Relaxed structures from a DFT study of Te on S's site in MoS2 (P63/mmc)

They can include metastable forms and reference structures, such as a clean host or a free molecule. Learned potentials proposed many of the starting structures, and made any amorphous part.

A periodic cell (Mo18S35Te), relaxed in r2SCAN+rVV10:
54
Lattice="9.5196 0 0 4.7598 8.2442 0 0 0 12.4361" pbc="T T T"
S 1.587 0.916 1.536
S 4.762 0.913 1.533
S 7.937 0.915 1.536
S 3.178 3.663 1.534
S 6.348 3.663 1.533
S 9.523 3.66 1.536
S 4.762 6.409 1.533
S 7.936 6.411 1.533
S 11.107 6.41 1.534
Mo 3.174 1.828 3.087
Mo 6.341 1.827 3.085
Mo 9.517 1.826 3.093
Mo 4.759 4.574 3.089
Mo 7.929 4.576 3.085
Mo 11.107 4.575 3.086
Mo 6.345 7.319 3.085
Mo 9.517 7.322 3.089
Mo 12.691 7.318 3.085
S 1.599 0.908 4.635
S 4.763 0.914 4.641
S 7.925 0.907 4.634
S 3.179 3.663 4.642
S 6.348 3.663 4.642
S 9.521 3.673 4.634
S 4.764 6.408 4.643
S 7.935 6.409 4.641
S 11.11 6.409 4.642
Te 9.523 1.833 7.413
S 3.194 1.828 7.805
S 6.324 1.827 7.804
S 4.758 4.576 7.804
S 7.916 4.603 7.808
S 11.116 4.598 7.806
S 6.359 7.297 7.807
S 9.518 7.324 7.822
S 12.679 7.302 7.805
Mo 1.626 0.894 9.351
Mo 4.765 0.918 9.37
Mo 7.907 0.898 9.351
Mo 3.178 3.665 9.358
Mo 6.347 3.664 9.357
Mo 9.522 3.708 9.352
Mo 4.763 6.408 9.358
Mo 7.936 6.413 9.376
Mo 11.112 6.413 9.372
S 9.521 1.83 10.845
S 3.173 1.832 10.916
S 6.348 1.833 10.916
S 4.759 4.574 10.911
S 7.924 4.572 10.918
S 11.111 4.574 10.918
S 6.338 7.319 10.918
S 9.521 7.326 10.926
S 12.699 7.322 10.918

A periodic cell (Mo38S75Te), relaxed in r2SCAN+rVV10:
114
Lattice="-11.1062 -8.2442 0 1.5866 -13.7404 0 -3.1732 -5.4962 12.4361" pbc="T T T"
S -7.933 -21.07 1.55
S -9.521 -18.32 1.549
S -0.003 -12.826 1.55
S -6.343 -18.319 1.55
S -7.932 -15.569 1.552
S -4.761 -15.572 1.556
S -1.591 -15.577 1.554
S -9.52 -12.826 1.558
S -6.348 -12.825 1.557
S -3.179 -12.826 1.554
S -11.107 -10.083 1.551
S -7.931 -10.081 1.554
S -4.762 -10.076 1.558
S -1.593 -10.075 1.551
S -6.343 -7.33 1.555
S -3.175 -7.328 1.559
S -0.003 -7.325 1.554
S -4.76 -4.581 1.558
S -1.588 -4.582 1.559
Mo -9.521 -20.154 3.104
Mo -6.343 -20.151 3.103
Mo -7.93 -17.402 3.102
Mo -4.76 -17.404 3.112
Mo -9.52 -14.658 3.111
Mo -6.347 -14.656 3.112
Mo -3.174 -14.657 3.111
Mo -0.002 -14.663 3.103
Mo -11.107 -11.911 3.113
Mo -7.934 -11.911 3.113
Mo -4.763 -11.909 3.113
Mo -1.593 -11.907 3.103
Mo -9.52 -9.167 3.103
Mo -6.349 -9.161 3.113
Mo -3.176 -9.161 3.113
Mo -0.006 -9.158 3.103
Mo -4.76 -6.413 3.114
Mo -1.588 -6.413 3.114
Mo -3.175 -3.666 3.114
S -7.923 -21.076 4.648
S -9.521 -18.308 4.647
S -0.012 -12.832 4.648
S -6.347 -18.32 4.664
S -3.174 -18.321 4.67
S -11.108 -15.575 4.666
S -7.932 -15.574 4.665
S -4.759 -15.572 4.668
S -1.587 -15.573 4.666
S -9.521 -12.827 4.669
S -6.348 -12.825 4.67
S -3.174 -12.824 4.666
S -11.107 -10.078 4.664
S -7.936 -10.078 4.666
S -4.763 -10.076 4.669
S -1.588 -10.077 4.664
S -6.349 -7.327 4.667
S -3.175 -7.329 4.67
S -1.587 -4.581 4.67
Te -9.521 -20.153 7.434
S -11.125 -22.929 7.811
S -6.314 -20.153 7.812
S -11.124 -17.374 7.812
S -7.917 -17.375 7.813
S -4.756 -17.402 7.814
S -1.591 -17.409 7.815
S -12.696 -14.651 7.815
S -9.52 -14.651 7.819
S -6.344 -14.652 7.817
S -3.179 -14.659 7.818
S -11.107 -11.914 7.814
S -7.931 -11.913 7.817
S -4.766 -11.909 7.817
S -1.621 -11.908 7.812
S -9.503 -9.19 7.812
S -6.343 -9.164 7.818
S -3.179 -9.157 7.814
S -4.755 -6.413 7.815
Mo -9.521 -23.823 9.367
Mo -11.145 -21.09 9.359
Mo -7.893 -21.092 9.361
Mo -12.699 -18.317 9.366
Mo -9.52 -18.271 9.362
Mo -6.341 -18.317 9.367
Mo -3.173 -18.323 9.371
Mo -11.111 -15.56 9.376
Mo -7.929 -15.56 9.376
Mo -4.761 -15.572 9.373
Mo -1.595 -15.582 9.375
Mo -12.696 -12.823 9.371
Mo -9.52 -12.823 9.373
Mo -6.347 -12.824 9.374
Mo -3.185 -12.825 9.376
Mo -7.926 -10.086 9.376
Mo -4.76 -10.077 9.372
Mo -6.335 -7.33 9.375
Mo -3.172 -7.326 9.372
S -11.109 -22.909 10.924
S -7.932 -22.91 10.925
S -9.519 -20.151 10.854
S -12.701 -20.149 10.925
S -6.338 -20.149 10.925
S -11.115 -17.398 10.925
S -7.926 -17.398 10.926
S -4.76 -17.406 10.926
S -1.59 -17.409 10.929
S -12.697 -14.651 10.93
S -9.521 -14.651 10.931
S -6.343 -14.653 10.932
S -3.178 -14.659 10.93
S -11.109 -11.908 10.926
S -7.933 -11.913 10.932
S -4.764 -11.906 10.931
S -6.343 -9.163 10.93
S -3.173 -9.159 10.926
S -4.755 -6.412 10.93

A periodic cell (Mo18S35Te), relaxed in HSE06:
54
Lattice="9.5196 0 0 4.7598 8.2442 0 0 0 12.4361" pbc="T T T"
S 1.586 0.915 1.555
S 4.76 0.912 1.552
S 7.936 0.914 1.555
S 3.176 3.662 1.553
S 6.346 3.662 1.552
S 9.521 3.659 1.555
S 4.761 6.408 1.552
S 7.934 6.41 1.552
S 11.106 6.409 1.552
Mo 3.174 1.827 3.087
Mo 6.341 1.827 3.085
Mo 9.517 1.826 3.093
Mo 4.759 4.574 3.089
Mo 7.928 4.576 3.085
Mo 11.107 4.575 3.086
Mo 6.344 7.318 3.085
Mo 9.517 7.322 3.089
Mo 12.691 7.318 3.085
S 1.597 0.907 4.616
S 4.761 0.913 4.623
S 7.923 0.906 4.615
S 3.177 3.662 4.623
S 6.347 3.662 4.623
S 9.52 3.672 4.615
S 4.762 6.407 4.623
S 7.934 6.408 4.622
S 11.108 6.408 4.623
Te 9.525 1.834 7.432
S 3.196 1.829 7.824
S 6.325 1.828 7.823
S 4.76 4.577 7.823
S 7.918 4.604 7.827
S 11.118 4.599 7.825
S 6.36 7.299 7.826
S 9.52 7.325 7.841
S 12.681 7.303 7.824
Mo 1.626 0.894 9.351
Mo 4.765 0.918 9.37
Mo 7.907 0.898 9.351
Mo 3.178 3.665 9.358
Mo 6.347 3.665 9.357
Mo 9.522 3.709 9.352
Mo 4.763 6.408 9.358
Mo 7.936 6.413 9.376
Mo 11.113 6.413 9.372
S 9.523 1.831 10.826
S 3.174 1.833 10.898
S 6.35 1.834 10.897
S 4.76 4.575 10.892
S 7.925 4.574 10.899
S 11.112 4.575 10.899
S 6.339 7.321 10.9
S 9.522 7.327 10.907
S 12.7 7.323 10.899

A periodic cell (Mo18S35Te), relaxed in DD-RSH-CAM:
54
Lattice="9.5196 0 0 4.7598 8.2442 0 0 0 12.4361" pbc="T T T"
S 1.586 0.915 1.556
S 4.76 0.912 1.552
S 7.936 0.914 1.556
S 3.177 3.662 1.554
S 6.346 3.662 1.553
S 9.521 3.659 1.556
S 4.761 6.408 1.553
S 7.934 6.41 1.552
S 11.106 6.409 1.553
Mo 3.173 1.827 3.087
Mo 6.341 1.827 3.085
Mo 9.517 1.825 3.093
Mo 4.758 4.574 3.089
Mo 7.928 4.576 3.085
Mo 11.107 4.575 3.086
Mo 6.344 7.318 3.085
Mo 9.517 7.322 3.089
Mo 12.691 7.317 3.085
S 1.597 0.907 4.615
S 4.761 0.913 4.622
S 7.923 0.906 4.615
S 3.177 3.662 4.623
S 6.347 3.662 4.623
S 9.52 3.672 4.615
S 4.762 6.407 4.623
S 7.934 6.408 4.622
S 11.108 6.408 4.622
Te 9.525 1.834 7.432
S 3.196 1.829 7.824
S 6.325 1.828 7.823
S 4.76 4.577 7.824
S 7.918 4.604 7.827
S 11.117 4.599 7.826
S 6.36 7.298 7.827
S 9.52 7.325 7.841
S 12.681 7.303 7.825
Mo 1.626 0.894 9.351
Mo 4.766 0.918 9.37
Mo 7.907 0.898 9.351
Mo 3.178 3.665 9.358
Mo 6.347 3.665 9.357
Mo 9.523 3.709 9.352
Mo 4.764 6.408 9.358
Mo 7.936 6.413 9.376
Mo 11.113 6.413 9.372
S 9.523 1.831 10.826
S 3.174 1.833 10.897
S 6.349 1.834 10.896
S 4.76 4.575 10.892
S 7.925 4.574 10.899
S 11.112 4.575 10.898
S 6.339 7.321 10.899
S 9.522 7.327 10.906
S 12.7 7.323 10.899
